In4Ga2AsSb5 (P3m1)

The starting structure is that of InSb (Cmc2_1), with 1/6 of the Sb replaced by As and 1/3 of the In replaced by Ga in one ordered arrangement.

Our DFT code relaxed the cell in PBEsol, with our DFT code's soft PAW datasets, plane waves to 420 eV, Gaussian smearing of 0.1 eV. A copy was also relaxed with the machine-learned potential PET-OMAD-S, r2SCAN (our DFT code) and optB86b-vdW (VASP).

Computing times, on virtual CPUs of a shared Intel Xeon (Granite Rapids) server
Method | k-points | One run
PBEsol (our DFT code) | 9×9×2 | 5.6 min on 1 CPU
optB86b-vdW (VASP) | 9×9×2 | not given
r2SCAN (our DFT code) | 9×9×2 | 2.1 min on 1 CPU
HSE06 (our DFT code) | 5×5×1 | 4.8 min on 2 CPUs
PET-OMAD-S | n/a | under 1 s on 1 CPU
One run is the wall time to compute the 12-atom cell from scratch, at fixed geometry with those k-points, plus any analysis of its bands, orbitals and charges, which differs between methods.

data_In4Ga2AsSb5
_symmetry_space_group_name_H-M 'P3m1'
_symmetry_Int_Tables_number 156
_cell_length_a 4.449
_cell_length_b 4.449
_cell_length_c 22.036
_cell_angle_alpha 90
_cell_angle_beta 90
_cell_angle_gamma 120
loop_
_atom_site_label
_atom_site_fract_x
_atom_site_fract_y
_atom_site_fract_z
Ga1 0.6667 0.3333 0.9941
Ga2 0.6667 0.3333 0.6783
As1 0.6667 0.3333 0.8816
In1 0.3333 0.6667 0.1601
In2 0.3333 0.6667 0.5102
In3 0.6667 0.3333 0.3351
In4 0.3333 0.6667 0.8449
Sb1 0.3333 0.6667 0.0321
Sb2 0.6667 0.3333 0.2077
Sb3 0.3333 0.6667 0.3826
Sb4 0.6667 0.3333 0.5576
Sb5 0.3333 0.6667 0.7159

Property | Method and value
Formation energy (eV/atom) | PBEsol gives −0.082, PET-OMAD-S gives −0.090, r2SCAN gives −0.233
Volume per atom (Å³) | PBEsol gives 31.48, PET-OMAD-S gives 31.48, r2SCAN gives 31.96, optB86b-vdW gives 32.33
Bulk modulus (GPa) | PET-OMAD-S gives 44

It has no band gap in PBEsol.

At 0 K, PET-OMAD-S finds no imaginary vibration in a supercell of 48 atoms.